Computed properties of Ti2CrMo3N6 (P3m1)

Ti2CrMo3N6 was built from Ti2VMo3N6 (P3m1; itself made from TiN by substitution) by replacing V by Cr.

LDA: plane-wave DFT, gave the structure
PET-OMat-S: machine-learned potential, relaxed for itself
r2SCAN: meta-GGA DFT, at the LDA geometry

Computing times, on virtual CPUs of a shared Intel Xeon (Granite Rapids) server
Method | k-points | One run
LDA | 13×13×2 | 2.3 min on 2 CPUs
r2SCAN | 13×13×2 | 4.6 min on 1 CPU
PET-OMat-S | n/a | under 1 s on 1 CPU
One run is the wall time to compute the 12-atom cell from scratch, at fixed geometry with those k-points, plus any analysis of its bands, orbitals and charges, which differs between methods.

A machine-learned potential finds that this structure, once disturbed, distorts and gains at least 66 meV per atom. The density of states is a broadened average over interpolated bands, and can be 20% or more from the value at the Fermi level itself. Bulk Ti2CrMo3N6 was computed with parallel spins. At its relaxed geometry under LDA, the lower of two antiparallel starts ends within 15 meV per magnetic atom, so the true order is left open.

Property | LDA | PET-OMat-S | r2SCAN
Formation energy (eV/atom) | −1.077 | −0.759 | n/a
Spin moment per atom (μB) | 0.20 | n/a | 0.22
Volume per atom (Å³) | 9.22 | 9.71 | n/a
Bulk modulus (GPa) | n/a | 287 | n/a
Density of states within 0.4 eV of E_F (states/eV per atom) | 0.57 | n/a | 0.47

It has no band gap in LDA, and the states at the Fermi level are mainly Mo d and Ti d.

At 0 K, PET-OMat-S finds it unstable, with imaginary vibration in a supercell of 48 atoms (down to 292i cm⁻¹).

The crystal is trigonal, P3m1 (No. 156), with a = 2.906 Å, c = 15.132 Å. Its sites are N 1c (2/3, 1/3, 0.0703), 1a (0, 0, 0.2475), 1b (1/3, 2/3, 0.4257), 1c (2/3, 1/3, 0.5860), 1a (0, 0, 0.7468), 1b (1/3, 2/3, 0.9238); Ti 1a (0, 0, 0.5071), 1b (1/3, 2/3, 0.6654); Cr 1a (0, 0, 0.9963); Mo 1b (1/3, 2/3, 0.1571), 1c (2/3, 1/3, 0.3404), 1c (2/3, 1/3, 0.8336).